Crystal record: TiCrTa4Mo2N4 (I4mm)

This crystal was modelled from TiTa2MoN2 (P4mm; itself made from TaMoN by substitution) by replacing 50% of the Ti by Cr in an ordered pattern.

PBEsol: plane-wave DFT (Quantum ESPRESSO), gave the structure
PET-OMat-S: machine-learned potential, relaxed for itself
SCAN: meta-GGA DFT (VASP), at the PBEsol geometry

Computing times, on virtual CPUs of a shared server
Method | k-points | One run
PBEsol (Quantum ESPRESSO) | 8×8×8 | 5.5 min on 8 CPUs
SCAN (VASP) | 8×8×8 | not given
PET-OMat-S | n/a | under 1 s on 1 CPU
One run is the wall time to compute the 12-atom cell from scratch, at fixed geometry with those k-points, plus any analysis of its bands, orbitals and charges, which differs between methods.

The density of states is a broadened average over interpolated bands, and can be 20% or more from the value at the Fermi level itself. The properties listed below are for a state with no moment on Cr.

The crystal is tetragonal (I4mm). Its primitive cell in POSCAR format:
TiCrTa4Mo2N4
1.0
-3.0508 3.0508 0
-3.0508 -3.0508 0
3.0508 0 7.5883
N Cr Ti Mo Ta
4 1 1 2 4
Direct
0.1872 0.1872 0.3743
0.6872 0.6872 0.3743
0.3159 0.8159 0.6317
0.8132 0.3132 0.6263
0.4519 0.9519 0.9038
0.954 0.454 0.908
0.0439 0.0439 0.0878
0.5439 0.5439 0.0878
0.3355 0.3355 0.671
0.8355 0.8355 0.671
0.1654 0.6654 0.3308
0.6666 0.1666 0.3333

Method | Formation energy (eV/atom) | Volume per atom (Å³) | Bulk modulus (GPa) | Density of states within 0.4 eV of E_F (states/eV per atom)
PBEsol | −0.934 | 11.77 | n/a | 0.40
PET-OMat-S | −0.796 | 12.16 | 281 | n/a
SCAN | n/a | n/a | n/a | 0.36

It has no band gap in PBEsol.

At 0 K, PET-OMat-S finds no imaginary vibration in a supercell of 48 atoms.